Relaxed structures: Li2AlInTe4

In Li2AlInTe4, every Li atom was replaced by Cu or Ag. Each began in the structure of Li2AlInTe4, and the atoms and the lattice relaxed within its symmetry.

Li2AlInTe4 (I-4), relaxed in r2SCAN (VASP):
{"group": "I-4", "cell": {"a": 6.435, "c": 12.252}, "sites": [["Al", "2a", 0, 0, 0], ["In", "2d", 0, 0.5, 0.75], ["Li", "2b", 0, 0, 0.5], ["Li", "2c", 0, 0.5, 0.25], ["Te", "8g", 0.2364, 0.2434, 0.1193]]}
